Relaxed structures: In3AlO6

The Al and In atoms of In3AlO6 were arranged in different patterns on the sites that they share. All patterns used one cell of 20 atoms with 8 of these sites, and the atoms and the lattice relaxed.

In3AlO6 (R3), R3 order with 50% unlike pairs, relaxed in PBEsol (VASP):
{"group": "R3", "cell": {"a": 5.337, "c": 14.066}, "sites": [["Al", "3a", 0, 0, 0.1509], ["In", "3a", 0, 0, 0.3649], ["In", "3a", 0, 0, 0.6428], ["In", "3a", 0, 0, 0.8587], ["O", "9b", 0.0124, 0.7259, 0.2431], ["O", "9b", 0.0414, 0.3347, 0.7511]]}
